Relaxed structures: In2AlBN4

In In2AlBN4, every B atom was replaced by P or As. Each began in the structure of In2AlBN4, and the atoms and the lattice relaxed within its symmetry.

In2AlPN4 (Pm), relaxed in r2SCAN (VASP):
{"group": "Pm", "cell": {"a": 5.028, "b": 3.059, "c": 7.562, "beta": 107.41}, "sites": [["Al", "1b", 0.4953, 0.5, 0.173], ["In", "1a", 0.5531, 0, 0.7935], ["In", "1b", 0.9853, 0.5, 0.7054], ["N", "1a", 0.1526, 0, 0.5574], ["N", "1a", 0.7136, 0, 0.2521], ["N", "1b", 0.1766, 0.5, 0.2656], ["N", "1b", 0.3754, 0.5, 0.9187], ["P", "1a", 0.0482, 0, 0.3342]]}

In2AlPN4 (Pm), relaxed in PBEsol (VASP):
{"group": "Pm", "cell": {"a": 5.03, "b": 3.059, "c": 7.551, "beta": 107.12}, "sites": [["Al", "1b", 0.496, 0.5, 0.1728], ["In", "1a", 0.5514, 0, 0.791], ["In", "1b", 0.9852, 0.5, 0.7071], ["N", "1a", 0.1525, 0, 0.5588], ["N", "1a", 0.7136, 0, 0.2521], ["N", "1b", 0.1771, 0.5, 0.2662], ["N", "1b", 0.3752, 0.5, 0.9178], ["P", "1a", 0.049, 0, 0.3342]]}

In2AlAsN4 (Pm), relaxed in r2SCAN (VASP):
{"group": "Pm", "cell": {"a": 5.605, "b": 3.337, "c": 6.038, "beta": 91.54}, "sites": [["Al", "1b", 0.1848, 0.5, 0.5084], ["As", "1a", 0.3059, 0, 0.0351], ["In", "1a", 0.6778, 0, 0.492], ["In", "1b", 0.8309, 0.5, 0.9781], ["N", "1a", 0.3196, 0, 0.5625], ["N", "1a", 0.6349, 0, 0.1183], ["N", "1b", 0.172, 0.5, 0.1817], ["N", "1b", 0.8742, 0.5, 0.6239]]}

In2AlAsN4 (Pm), relaxed in PBEsol (VASP):
{"group": "Pm", "cell": {"a": 5.568, "b": 3.365, "c": 5.905, "beta": 93.84}, "sites": [["Al", "1b", 0.1917, 0.5, 0.5155], ["As", "1a", 0.2903, 0, 0.0226], ["In", "1a", 0.6807, 0, 0.4853], ["In", "1b", 0.8235, 0.5, 0.9781], ["N", "1a", 0.3301, 0, 0.5865], ["N", "1a", 0.6282, 0, 0.108], ["N", "1b", 0.1775, 0.5, 0.1837], ["N", "1b", 0.8779, 0.5, 0.6202]]}

In2AlPN4 (Pm), held on the lattice of In2AlBN4, relaxed in r2SCAN (VASP):
{"group": "Pm", "cell": {"a": 5.018, "b": 3.198, "c": 5.711, "beta": 91.53}, "sites": [["Al", "1b", 0.5184, 0.5, 0.1699], ["In", "1a", 0.4943, 0, 0.6387], ["In", "1b", 0.0033, 0.5, 0.8639], ["N", "1a", 0.0641, 0, 0.6047], ["N", "1a", 0.678, 0, 0.2921], ["N", "1b", 0.1597, 0.5, 0.2548], ["N", "1b", 0.5626, 0.5, 0.8608], ["P", "1a", 0.0195, 0, 0.3151]]}

In2AlPN4 (Pm), held on the lattice of In2AlBN4, relaxed in PBEsol (VASP):
{"group": "Pm", "cell": {"a": 5.025, "b": 3.174, "c": 5.703, "beta": 91.24}, "sites": [["Al", "1b", 0.5193, 0.5, 0.1696], ["In", "1a", 0.4925, 0, 0.6369], ["In", "1b", 0, 0.5, 0.8644], ["N", "1a", 0.0639, 0, 0.6076], ["N", "1a", 0.6816, 0, 0.2907], ["N", "1b", 0.1593, 0.5, 0.2535], ["N", "1b", 0.5624, 0.5, 0.8594], ["P", "1a", 0.0211, 0, 0.3179]]}
